Relaxed structures: Ta2MoAlN2

One point defect at a time was put into Ta2MoAlN2: Ta vacancy (site 1 of 2); Mo-on-Ta antisite (site 1 of 2); C interstitial. The perfect cell has 48 atoms. Its lattice was held, and the atoms relaxed.

A neutral Ta vacancy (site 1 of 2) in Ta2MoAlN2 (P4/nmm), 48-atom cell, relaxed in r2SCAN:
{"group": "I4mm", "cell": {"a": 6.139, "c": 31.022}, "sites": [["Al", "2a", 0, 0, 0.2753], ["Al", "2a", 0, 0, 0.7792], ["Al", "4b", 0, 0.5, 0.2773], ["Al", "8c", 0.2453, 0.2453, 0.7265], ["Mo", "2a", 0, 0, 0.0215], ["Mo", "2a", 0, 0, 0.5229], ["Mo", "4b", 0, 0.5, 0.0225], ["Mo", "8c", 0.2472, 0.2472, 0.4744], ["N", "2a", 0, 0, 0.0937], ["N", "2a", 0, 0, 0.3423], ["N", "2a", 0, 0, 0.5944], ["N", "2a", 0, 0, 0.8439], ["N", "4b", 0, 0.5, 0.0941], ["N", "4b", 0, 0.5, 0.3453], ["N", "8c", 0.2408, 0.2408, 0.9045], ["N", "8c", 0.2489, 0.2489, 0.1537], ["Ta", "2a", 0, 0, 0.1693], ["Ta", "2a", 0, 0, 0.6672], ["Ta", "2a", 0, 0, 0.9168], ["Ta", "4b", 0, 0.5, 0.169], ["Ta", "4b", 0, 0.5, 0.4162], ["Ta", "8c", 0.2441, 0.2441, 0.3356], ["Ta", "8c", 0.2483, 0.2483, 0.0825]]}

A neutral Ta vacancy (site 1 of 2) in Ta2MoAlN2 (P4/nmm), 48-atom cell, relaxed in PBEsol:
{"group": "I4mm", "cell": {"a": 6.114, "c": 31.008}, "sites": [["Al", "2a", 0, 0, 0.2762], ["Al", "2a", 0, 0, 0.7798], ["Al", "4b", 0, 0.5, 0.2781], ["Al", "8c", 0.2458, 0.2458, 0.7255], ["Mo", "2a", 0, 0, 0.0214], ["Mo", "2a", 0, 0, 0.5229], ["Mo", "4b", 0, 0.5, 0.0224], ["Mo", "8c", 0.247, 0.247, 0.4745], ["N", "2a", 0, 0, 0.0928], ["N", "2a", 0, 0, 0.3434], ["N", "2a", 0, 0, 0.5934], ["N", "2a", 0, 0, 0.8452], ["N", "4b", 0, 0.5, 0.0932], ["N", "4b", 0, 0.5, 0.3462], ["N", "8c", 0.2435, 0.2435, 0.9057], ["N", "8c", 0.2489, 0.2489, 0.1526], ["Ta", "2a", 0, 0, 0.1673], ["Ta", "2a", 0, 0, 0.6654], ["Ta", "2a", 0, 0, 0.9169], ["Ta", "4b", 0, 0.5, 0.167], ["Ta", "4b", 0, 0.5, 0.4163], ["Ta", "8c", 0.2443, 0.2443, 0.3376], ["Ta", "8c", 0.2485, 0.2485, 0.0822]]}

A neutral Mo-on-Ta antisite (site 1 of 2) in Ta2MoAlN2 (P4/nmm), 48-atom cell, relaxed in r2SCAN:
{"group": "I4mm", "cell": {"a": 6.139, "c": 31.022}, "sites": [["Al", "2a", 0, 0, 0.2722], ["Al", "2a", 0, 0, 0.7758], ["Al", "4b", 0, 0.5, 0.2742], ["Al", "8c", 0.2457, 0.2457, 0.726], ["Mo", "2a", 0, 0, 0.0246], ["Mo", "2a", 0, 0, 0.4157], ["Mo", "2a", 0, 0, 0.5249], ["Mo", "4b", 0, 0.5, 0.0242], ["Mo", "8c", 0.2488, 0.2488, 0.4749], ["N", "2a", 0, 0, 0.0957], ["N", "2a", 0, 0, 0.3461], ["N", "2a", 0, 0, 0.5957], ["N", "2a", 0, 0, 0.8439], ["N", "4b", 0, 0.5, 0.0954], ["N", "4b", 0, 0.5, 0.3443], ["N", "8c", 0.2477, 0.2477, 0.9046], ["N", "8c", 0.2489, 0.2489, 0.1555], ["Ta", "2a", 0, 0, 0.1714], ["Ta", "2a", 0, 0, 0.6692], ["Ta", "2a", 0, 0, 0.9164], ["Ta", "4b", 0, 0.5, 0.1701], ["Ta", "4b", 0, 0.5, 0.4154], ["Ta", "8c", 0.2472, 0.2472, 0.3301], ["Ta", "8c", 0.2489, 0.2489, 0.0842]]}

A neutral Mo-on-Ta antisite (site 1 of 2) in Ta2MoAlN2 (P4/nmm), 48-atom cell, relaxed in PBEsol:
{"group": "I4mm", "cell": {"a": 6.114, "c": 31.008}, "sites": [["Al", "2a", 0, 0, 0.2726], ["Al", "2a", 0, 0, 0.7772], ["Al", "4b", 0, 0.5, 0.2752], ["Al", "8c", 0.2442, 0.2442, 0.7251], ["Mo", "2a", 0, 0, 0.0245], ["Mo", "2a", 0, 0, 0.416], ["Mo", "2a", 0, 0, 0.5248], ["Mo", "4b", 0, 0.5, 0.0242], ["Mo", "8c", 0.2486, 0.2486, 0.4749], ["N", "2a", 0, 0, 0.0949], ["N", "2a", 0, 0, 0.3475], ["N", "2a", 0, 0, 0.5948], ["N", "2a", 0, 0, 0.845], ["N", "4b", 0, 0.5, 0.0946], ["N", "4b", 0, 0.5, 0.3452], ["N", "8c", 0.2484, 0.2484, 0.1546], ["N", "8c", 0.2489, 0.2489, 0.9055], ["Ta", "2a", 0, 0, 0.1702], ["Ta", "2a", 0, 0, 0.6669], ["Ta", "2a", 0, 0, 0.9164], ["Ta", "4b", 0, 0.5, 0.168], ["Ta", "4b", 0, 0.5, 0.4155], ["Ta", "8c", 0.2466, 0.2466, 0.332], ["Ta", "8c", 0.2487, 0.2487, 0.0839]]}

A neutral C interstitial in Ta2MoAlN2 (P4/nmm), 48-atom cell, relaxed in r2SCAN:
{"group": "I4mm", "cell": {"a": 6.139, "c": 31.022}, "sites": [["Al", "2a", 0, 0, 0.273], ["Al", "2a", 0, 0, 0.7703], ["Al", "4b", 0, 0.5, 0.2722], ["Al", "8c", 0.247, 0.247, 0.2267], ["C", "2a", 0, 0, 0.4699], ["Mo", "2a", 0, 0, 0.0259], ["Mo", "2a", 0, 0, 0.5323], ["Mo", "4b", 0, 0.5, 0.0262], ["Mo", "8c", 0.2486, 0.2486, 0.4747], ["N", "2a", 0, 0, 0.0972], ["N", "2a", 0, 0, 0.3371], ["N", "2a", 0, 0, 0.6016], ["N", "2a", 0, 0, 0.8442], ["N", "4b", 0, 0.5, 0.0974], ["N", "4b", 0, 0.5, 0.3427], ["N", "8c", 0.2491, 0.2491, 0.1577], ["N", "8c", 0.2495, 0.2495, 0.9033], ["Ta", "2a", 0, 0, 0.1718], ["Ta", "2a", 0, 0, 0.4058], ["Ta", "2a", 0, 0, 0.6723], ["Ta", "2a", 0, 0, 0.9143], ["Ta", "4b", 0, 0.5, 0.1724], ["Ta", "4b", 0, 0.5, 0.4138], ["Ta", "8c", 0.2446, 0.2446, 0.8267], ["Ta", "8c", 0.2486, 0.2486, 0.0872]]}

A neutral C interstitial in Ta2MoAlN2 (P4/nmm), 48-atom cell, relaxed in PBEsol:
{"group": "I4mm", "cell": {"a": 6.114, "c": 31.008}, "sites": [["Al", "2a", 0, 0, 0.2737], ["Al", "2a", 0, 0, 0.7711], ["Al", "4b", 0, 0.5, 0.2731], ["Al", "8c", 0.2465, 0.2465, 0.226], ["C", "2a", 0, 0, 0.4701], ["Mo", "2a", 0, 0, 0.0259], ["Mo", "2a", 0, 0, 0.5323], ["Mo", "4b", 0, 0.5, 0.0262], ["Mo", "8c", 0.248, 0.248, 0.4745], ["N", "2a", 0, 0, 0.0964], ["N", "2a", 0, 0, 0.3374], ["N", "2a", 0, 0, 0.601], ["N", "2a", 0, 0, 0.845], ["N", "4b", 0, 0.5, 0.0967], ["N", "4b", 0, 0.5, 0.3434], ["N", "8c", 0.249, 0.249, 0.904], ["N", "8c", 0.2497, 0.2497, 0.157], ["Ta", "2a", 0, 0, 0.17], ["Ta", "2a", 0, 0, 0.4057], ["Ta", "2a", 0, 0, 0.6711], ["Ta", "2a", 0, 0, 0.9145], ["Ta", "4b", 0, 0.5, 0.1708], ["Ta", "4b", 0, 0.5, 0.4138], ["Ta", "8c", 0.2446, 0.2446, 0.8285], ["Ta", "8c", 0.2487, 0.2487, 0.0871]]}
